Relaxed structures: BaPdAs

In BaPdAs, every As atom was replaced by P or Sb. Each began in the structure of BaPdAs, and the atoms and the lattice relaxed within its symmetry.

BaPdAs (P-6m2), relaxed in AM05 (Quantum ESPRESSO):
{"group": "P-6m2", "cell": {"a": 4.332, "c": 4.724}, "sites": [["As", "1f", "2/3", "1/3", 0.5], ["Ba", "1a", 0, 0, 0], ["Pd", "1d", "1/3", "2/3", 0.5]]}

BaPdAs (P-6m2), relaxed in r2SCAN+rVV10 (VASP):
{"group": "P-6m2", "cell": {"a": 4.348, "c": 4.733}, "sites": [["As", "1f", "2/3", "1/3", 0.5], ["Ba", "1a", 0, 0, 0], ["Pd", "1d", "1/3", "2/3", 0.5]]}

BaPdAs (P-6m2), relaxed in r2SCAN-L (VASP):
{"group": "P-6m2", "cell": {"a": 4.395, "c": 4.725}, "sites": [["As", "1f", "2/3", "1/3", 0.5], ["Ba", "1a", 0, 0, 0], ["Pd", "1d", "1/3", "2/3", 0.5]]}

BaPdAs (P-6m2), relaxed in HSE06 (our DFT code):
{"group": "P-6m2", "cell": {"a": 4.34, "c": 4.811}, "sites": [["As", "1f", "2/3", "1/3", 0.5], ["Ba", "1a", 0, 0, 0], ["Pd", "1d", "1/3", "2/3", 0.5]]}

BaPdP (P-6m2), relaxed in AM05 (Quantum ESPRESSO):
{"group": "P-6m2", "cell": {"a": 4.168, "c": 4.736}, "sites": [["Ba", "1a", 0, 0, 0], ["P", "1f", "2/3", "1/3", 0.5], ["Pd", "1d", "1/3", "2/3", 0.5]]}

BaPdP (P-6m2), relaxed in r2SCAN+rVV10 (VASP):
{"group": "P-6m2", "cell": {"a": 4.194, "c": 4.744}, "sites": [["Ba", "1a", 0, 0, 0], ["P", "1f", "2/3", "1/3", 0.5], ["Pd", "1d", "1/3", "2/3", 0.5]]}

BaPdP (P-6m2), relaxed in r2SCAN-L (VASP):
{"group": "P-6m2", "cell": {"a": 4.241, "c": 4.723}, "sites": [["Ba", "1a", 0, 0, 0], ["P", "1f", "2/3", "1/3", 0.5], ["Pd", "1d", "1/3", "2/3", 0.5]]}

BaPdP (P-6m2), relaxed in HSE06 (our DFT code):
{"group": "P-6m2", "cell": {"a": 4.196, "c": 4.775}, "sites": [["Ba", "1a", 0, 0, 0], ["P", "1f", "2/3", "1/3", 0.5], ["Pd", "1d", "1/3", "2/3", 0.5]]}

BaPdSb (P-6m2), relaxed in PBEsol (our DFT code):
{"group": "P-6m2", "cell": {"a": 4.556, "c": 4.833}, "sites": [["Ba", "1a", 0, 0, 0], ["Pd", "1d", "1/3", "2/3", 0.5], ["Sb", "1f", "2/3", "1/3", 0.5]]}

BaPdSb (P-6m2), relaxed in AM05 (Quantum ESPRESSO):
{"group": "P-6m2", "cell": {"a": 4.567, "c": 4.861}, "sites": [["Ba", "1a", 0, 0, 0], ["Pd", "1d", "1/3", "2/3", 0.5], ["Sb", "1f", "2/3", "1/3", 0.5]]}

BaPdSb (P-6m2), relaxed in r2SCAN+rVV10 (VASP):
{"group": "P-6m2", "cell": {"a": 4.586, "c": 4.893}, "sites": [["Ba", "1a", 0, 0, 0], ["Pd", "1d", "1/3", "2/3", 0.5], ["Sb", "1f", "2/3", "1/3", 0.5]]}

BaPdSb (P-6m2), relaxed in r2SCAN-L (VASP):
{"group": "P-6m2", "cell": {"a": 4.628, "c": 4.885}, "sites": [["Ba", "1a", 0, 0, 0], ["Pd", "1d", "1/3", "2/3", 0.5], ["Sb", "1f", "2/3", "1/3", 0.5]]}

BaPdSb (P-6m2), relaxed in HSE06 (our DFT code):
{"group": "P-6m2", "cell": {"a": 4.572, "c": 5.003}, "sites": [["Ba", "1a", 0, 0, 0], ["Pd", "1d", "1/3", "2/3", 0.5], ["Sb", "1f", "2/3", "1/3", 0.5]]}

BaPdSb (P-6m2), held on the lattice of BaPdAs, relaxed in r2SCAN (our DFT code):
{"group": "P-6m2", "cell": {"a": 4.363, "c": 4.769}, "sites": [["Ba", "1a", 0, 0, 0], ["Pd", "1d", "1/3", "2/3", 0.5], ["Sb", "1f", "2/3", "1/3", 0.5]]}

BaPdSb (P-6m2), held on the lattice of BaPdAs, relaxed in PBEsol (our DFT code):
{"group": "P-6m2", "cell": {"a": 4.315, "c": 4.695}, "sites": [["Ba", "1a", 0, 0, 0], ["Pd", "1d", "1/3", "2/3", 0.5], ["Sb", "1f", "2/3", "1/3", 0.5]]}

BaPdSb (P-6m2), held on the lattice of BaPdAs, relaxed in AM05 (Quantum ESPRESSO):
{"group": "P-6m2", "cell": {"a": 4.332, "c": 4.724}, "sites": [["Ba", "1a", 0, 0, 0], ["Pd", "1d", "1/3", "2/3", 0.5], ["Sb", "1f", "2/3", "1/3", 0.5]]}

BaPdSb (P-6m2), held on the lattice of BaPdAs, relaxed in r2SCAN+rVV10 (VASP):
{"group": "P-6m2", "cell": {"a": 4.348, "c": 4.734}, "sites": [["Ba", "1a", 0, 0, 0], ["Pd", "1d", "1/3", "2/3", 0.5], ["Sb", "1f", "2/3", "1/3", 0.5]]}

BaPdSb (P-6m2), held on the lattice of BaPdAs, relaxed in r2SCAN-L (VASP):
{"group": "P-6m2", "cell": {"a": 4.395, "c": 4.725}, "sites": [["Ba", "1a", 0, 0, 0], ["Pd", "1d", "1/3", "2/3", 0.5], ["Sb", "1f", "2/3", "1/3", 0.5]]}

BaPdSb (P-6m2), held on the lattice of BaPdAs, relaxed in HSE06 (our DFT code):
{"group": "P-6m2", "cell": {"a": 4.34, "c": 4.811}, "sites": [["Ba", "1a", 0, 0, 0], ["Pd", "1d", "1/3", "2/3", 0.5], ["Sb", "1f", "2/3", "1/3", 0.5]]}
